Relaxed structures: Mg4ZrTiO8

A uniaxial stress strained Mg4ZrTiO8 along [001]. Positive strain is tensile. Indices refer to the conventional cell of the ordered crystal (C2/m). The atoms and the rest of the lattice relaxed, so that the only stress is the imposed one.

Mg4ZrTiO8 (C2/m), +1.5% uniaxial strain along [001], relaxed in PBEsol (VASP):
{"group": "C2/m", "cell": {"a": 10.498, "b": 5.989, "c": 6.225, "beta": 125.97}, "sites": [["Mg", "4f", 0.25, 0.25, 0.5], ["Mg", "4i", 0.1357, 0, 0.8798], ["O", "4i", 0.2283, 0.5, 0.7164], ["O", "4i", 0.2403, 0.5, 0.2638], ["O", "8j", 0.0018, 0.2738, 0.2621], ["Ti", "2d", 0, 0.5, 0.5], ["Zr", "2b", 0, 0.5, 0]]}

Mg4ZrTiO8 (C2/m), +3% uniaxial strain along [001], relaxed in PBEsol (VASP):
{"group": "C2/m", "cell": {"a": 10.496, "b": 5.988, "c": 6.317, "beta": 126.63}, "sites": [["Mg", "4f", 0.25, 0.25, 0.5], ["Mg", "4i", 0.1363, 0, 0.88], ["O", "4i", 0.2297, 0.5, 0.7165], ["O", "4i", 0.242, 0.5, 0.2666], ["O", "8j", 0.0006, 0.2755, 0.2605], ["Ti", "2d", 0, 0.5, 0.5], ["Zr", "2b", 0, 0.5, 0]]}

Mg4ZrTiO8 (C2/m), +4.5% uniaxial strain along [001], relaxed in PBEsol (VASP):
{"group": "C2/m", "cell": {"a": 10.493, "b": 5.987, "c": 6.408, "beta": 127.28}, "sites": [["Mg", "4f", 0.25, 0.25, 0.5], ["Mg", "4i", 0.1369, 0, 0.8803], ["O", "4i", 0.2311, 0.5, 0.7166], ["O", "4i", 0.2437, 0.5, 0.2695], ["O", "8j", 0.0007, 0.2772, 0.7412], ["Ti", "2d", 0, 0.5, 0.5], ["Zr", "2b", 0, 0.5, 0]]}

Mg4ZrTiO8 (C2/m), +4.5% uniaxial strain along [001], other dimensions held, relaxed in PBEsol (VASP):
{"group": "C2/m", "cell": {"a": 10.66, "b": 5.991, "c": 6.408, "beta": 126.53}, "sites": [["Mg", "4f", 0.25, 0.25, 0.5], ["Mg", "4i", 0.1381, 0, 0.8807], ["O", "4i", 0.2265, 0.5, 0.7139], ["O", "4i", 0.2391, 0.5, 0.263], ["O", "8j", 0.001, 0.2755, 0.2603], ["Ti", "2d", 0, 0.5, 0.5], ["Zr", "2b", 0, 0.5, 0]]}
